Relaxed structures: GeSn2ZnO4

In GeSn2ZnO4 at 3 GPa, every Ge atom was replaced by Mg, Cu or Hg. Each began in the structure of GeSn2ZnO4, and the atoms and the lattice relaxed at 3 GPa within its symmetry.

HgSn2ZnO4 (Imm2), at 3 GPa, relaxed in r2SCAN+rVV10 (VASP):
{"group": "Imm2", "cell": {"a": 5.294, "b": 5.506, "c": 8.376}, "sites": [["Hg", "2b", 0, 0.5, 0.606], ["O", "8e", 0.2461, 0.2634, 0.2653], ["Sn", "2a", 0, 0, 0.8838], ["Sn", "2b", 0, 0.5, 0.1317], ["Zn", "2a", 0, 0, 0.3174]]}

HgSn2ZnO4 (Imm2), at 3 GPa, relaxed in rev-vdW-DF2 (VASP):
{"group": "Imm2", "cell": {"a": 5.359, "b": 5.566, "c": 8.368}, "sites": [["Hg", "2b", 0, 0.5, 0.6091], ["O", "8e", 0.2457, 0.2627, 0.2648], ["Sn", "2a", 0, 0, 0.8853], ["Sn", "2b", 0, 0.5, 0.1284], ["Zn", "2a", 0, 0, 0.3181]]}
